Relaxed structures: SrAgCrSe3

The amount of Br in SrAgCrSe3 was varied, by putting it in place of one Se atom (next to 3 Ag and 1 Cr) in cells of 24 and 12 atoms. In each cell the atoms and the lattice relaxed.

SrAgCrSe3 (P21/m), spin-polarized, relaxed in HSE06:
{"group": "P2_1/m", "cell": {"a": 7.668, "b": 3.99, "c": 9.316, "beta": 107.1}, "sites": [["Ag", "2e", 0.0894, 0.75, 0.0991], ["Cr", "2e", 0.3264, 0.25, 0.3521], ["Se", "2e", 0.1103, 0.75, 0.3809], ["Se", "2e", 0.2944, 0.25, 0.05], ["Se", "2e", 0.4512, 0.25, 0.6321], ["Sr", "2e", 0.2302, 0.75, 0.7734]]}

SrAgCrSe3 (P21/m), spin-polarized, relaxed in HSE12s:
{"group": "P2_1/m", "cell": {"a": 7.696, "b": 3.995, "c": 9.311, "beta": 107.07}, "sites": [["Ag", "2e", 0.0895, 0.75, 0.0983], ["Cr", "2e", 0.3266, 0.25, 0.3524], ["Se", "2e", 0.1102, 0.75, 0.3805], ["Se", "2e", 0.2932, 0.25, 0.0491], ["Se", "2e", 0.4511, 0.25, 0.6329], ["Sr", "2e", 0.2305, 0.75, 0.7727]]}

Br substituting for Se (next to 3 Ag and 1 Cr) in SrAgCrSe3 (P21/m), 8.33% Br, spin-polarized, relaxed in r2SCAN:
24
Lattice="0 7.9361 0 7.8232 -3.9681 0.0886 -5.0042 0 -9.0132" pbc="T T T"
Se -3.004 0.93 -8.642
Se -3.004 5.022 -8.642
Ag -4.485 2.976 -8.126
Ag 3.021 2.976 -8.107
Sr 0.486 1.027 -6.661
Sr 0.486 4.925 -6.661
Se -1.729 2.976 -5.956
Cr 4.444 -2.983 -5.779
Cr 4.444 0.999 -5.779
Se -1.706 6.944 -5.7
Se 2.688 -0.992 -5.539
Se 2.72 2.976 -5.507
Se 0.28 0.968 -3.379
Cr -1.414 2.976 -3.375
Se 0.28 4.984 -3.379
Se 4.652 -2.941 -3.249
Se 4.652 0.957 -3.249
Cr -1.535 6.944 -3.178
Sr 2.421 -0.992 -2.098
Sr 2.508 2.976 -2.022
Ag 7.291 -2.869 -0.81
Ag 7.291 0.885 -0.81
Se 5.621 2.976 -0.395
Br 5.242 -0.992 0.036

Br substituting for Se (next to 3 Ag and 1 Cr) in SrAgCrSe3 (P21/m), 8.33% Br, spin-polarized, relaxed in PBEsol:
24
Lattice="0 7.819 0 7.5841 -3.9095 0.0305 -4.7862 0 -8.8494" pbc="T T T"
Se -2.777 0.928 -8.448
Se -2.777 4.936 -8.448
Ag 3.038 2.932 -7.981
Ag 3.293 -0.977 -7.894
Sr 0.483 1.009 -6.655
Sr 0.483 4.855 -6.655
Se -1.656 2.932 -5.768
Cr 4.316 -2.945 -5.74
Cr 4.316 0.99 -5.74
Se -1.625 6.842 -5.584
Se 2.59 -0.977 -5.447
Se 2.632 2.932 -5.42
Se 0.319 0.962 -3.373
Se 0.319 4.902 -3.373
Cr -1.327 2.932 -3.286
Se 4.542 -2.892 -3.247
Se 4.542 0.937 -3.247
Cr -1.446 6.842 -3.099
Sr 2.365 -0.977 -2.053
Sr 2.438 2.932 -1.993
Ag -0.483 1.111 -0.922
Ag -0.483 4.753 -0.922
Se 5.468 2.932 -0.451
Br 5.007 -0.977 -0.086

Br substituting for Se (next to 3 Ag and 1 Cr) in SrAgCrSe3 (P21/m), 8.33% Br, spin-polarized, relaxed in HSE06:
24
Lattice="0 7.9464 0 7.8413 -3.9732 0.1286 -5.0615 0 -9.0566" pbc="T T T"
Se -3.065 0.929 -8.687
Se -3.065 5.031 -8.687
Ag -4.528 2.98 -8.147
Ag 3.002 2.98 -8.05
Sr 0.459 1.028 -6.655
Sr 0.459 4.932 -6.655
Se -1.776 2.98 -6.018
Cr 4.422 -2.987 -5.765
Cr 4.422 1 -5.765
Se -1.751 6.953 -5.726
Se 2.683 -0.993 -5.516
Se 2.7 2.98 -5.476
Se 0.237 0.962 -3.398
Cr -1.46 2.98 -3.388
Se 0.237 4.998 -3.398
Se 4.624 -2.96 -3.241
Se 4.624 0.973 -3.241
Cr -1.573 6.953 -3.203
Sr 2.381 -0.993 -2.118
Sr 2.483 2.98 -2.024
Ag -0.499 1.042 -0.904
Ag -0.499 4.918 -0.904
Se 5.645 2.98 -0.371
Br 5.356 -0.993 0.071

Br substituting for Se (next to 3 Ag and 1 Cr) in SrAgCrSe3 (P21/m), 8.33% Br, spin-polarized, relaxed in HSE12s:
24
Lattice="0 7.9592 0 7.8798 -3.9796 0.1473 -5.1076 0 -9.0604" pbc="T T T"
Se -3.104 0.925 -8.696
Se -3.104 5.044 -8.696
Ag -4.552 2.985 -8.16
Ag 2.999 2.985 -8.043
Sr 0.449 1.03 -6.631
Sr 0.449 4.939 -6.631
Se -1.797 2.985 -6.033
Cr 4.432 -2.993 -5.75
Cr 4.432 1.003 -5.75
Se -1.77 6.964 -5.733
Se 2.687 -0.995 -5.51
Se 2.701 2.985 -5.469
Se 0.222 0.96 -3.387
Cr -1.487 2.985 -3.387
Se 0.222 5.009 -3.387
Se 4.625 -2.972 -3.221
Se 4.625 0.982 -3.221
Cr -1.596 6.964 -3.206
Sr 2.381 -0.995 -2.131
Sr 2.493 2.985 -2.025
Ag 7.373 -2.937 -0.743
Ag 7.373 0.948 -0.743
Se 5.679 2.985 -0.347
Br 5.416 -0.995 0.091

Br substituting for Se (next to 3 Ag and 1 Cr) in SrAgCrSe3 (P21/m), 16.7% Br, spin-polarized, relaxed in r2SCAN:
12
Lattice="0 -3.9 0 -8.0122 0 -0.2127 2.743 0 -9.3013" pbc="T T T"
Br 0.503 -0.975 -9.288
Ag -4.249 -0.975 -8.368
Sr 0.337 -2.925 -6.844
Se -2.02 -0.975 -6.206
Cr -3.7 -2.925 -5.962
Se -5.442 -0.975 -6.009
Cr -1.752 -0.975 -3.644
Se -0.048 -2.925 -3.532
Se -3.408 -2.925 -3.419
Sr -5.772 -0.975 -2.698
Ag -0.293 -2.925 -0.786
Se -5.772 -2.925 -0.331

Br substituting for Se (next to 3 Ag and 1 Cr) in SrAgCrSe3 (P21/m), 16.7% Br, spin-polarized, relaxed in PBEsol:
12
Lattice="0 -3.8675 0 -7.5754 0 0.121 2.9798 0 -9.2608" pbc="T T T"
Se -2.424 -2.901 -9.094
Ag -3.856 -0.967 -8.046
Sr 0.412 -2.901 -6.964
Se -1.708 -0.967 -5.908
Cr -3.353 -2.901 -5.728
Se -5.035 -0.967 -5.683
Se 0.323 -2.901 -3.536
Cr -1.33 -0.967 -3.435
Se -2.958 -2.901 -3.229
Sr -5.13 -0.967 -2.187
Ag -0.27 -2.901 -0.941
Br -2.246 -0.967 -0.09

Br substituting for Se (next to 3 Ag and 1 Cr) in SrAgCrSe3 (P21/m), 16.7% Br, spin-polarized, relaxed in HSE06:
12
Lattice="0 -3.9005 0 -8.0848 0 -0.3573 2.6026 0 -9.4011" pbc="T T T"
Br 0.399 -0.975 -9.281
Ag -4.283 -0.975 -8.527
Sr 0.28 -2.925 -6.837
Se -2.137 -0.975 -6.401
Se -5.517 -0.975 -6.18
Cr -3.789 -2.925 -6.111
Cr -1.873 -0.975 -3.724
Se -3.569 -2.925 -3.615
Se -0.159 -2.925 -3.596
Sr -5.969 -0.975 -2.894
Ag -0.361 -2.925 -0.833
Se -5.915 -2.925 -0.552

Br substituting for Se (next to 3 Ag and 1 Cr) in SrAgCrSe3 (P21/m), 16.7% Br, spin-polarized, relaxed in HSE12s:
12
Lattice="0 -3.908 0 -8.1191 0 -0.3957 2.5708 0 -9.4358" pbc="T T T"
Br 0.387 -0.977 -9.285
Ag -4.253 -0.977 -8.58
Sr 0.246 -2.931 -6.843
Se -2.177 -0.977 -6.454
Se -5.561 -0.977 -6.252
Cr -3.833 -2.931 -6.155
Se -3.636 -2.931 -3.668
Cr -1.906 -0.977 -3.723
Se -0.181 -2.931 -3.607
Sr -6.029 -0.977 -2.96
Ag -0.382 -2.931 -0.837
Se -5.963 -2.931 -0.625
